Relaxed structures: CeCr4Mn3O12

One point defect at a time was put into CeCr4Mn3O12: O vacancy; Cr vacancy; Ce-on-Mn antisite. The perfect cell has 40 atoms. Its lattice was held, and the atoms relaxed.

CeCr4Mn3O12 (Im-3), spin-polarized, not the ground state, relaxed in PBEsol:
{"group": "Im-3", "cell": {"a": 7.33}, "sites": [["Ce", "2a", 0, 0, 0], ["Cr", "8c", 0.25, 0.25, 0.25], ["Mn", "6b", 0, 0, 0.5], ["O", "24g", 0, 0.1749, 0.3062]]}

A neutral Cr vacancy in CeCr4Mn3O12 (Im-3), 40-atom cell, spin-polarized, not the ground state, relaxed in PBEsol:
{"group": "R-3", "cell": {"a": 10.366, "c": 12.696}, "sites": [["Ce", "6c", 0, 0, 0.2745], ["Cr", "3a", 0, 0, 0], ["Cr", "9d", 0, 0.5, 0.5], ["Cr", "9e", 0, 0.5, 0], ["Mn", "18f", 0.0076, 0.5068, 0.2454], ["O", "18f", 0.0139, 0.8525, 0.91], ["O", "18f", 0.0182, 0.8469, 0.4087], ["O", "18f", 0.0431, 0.777, 0.2067], ["O", "18f", 0.0436, 0.7877, 0.7058]]}
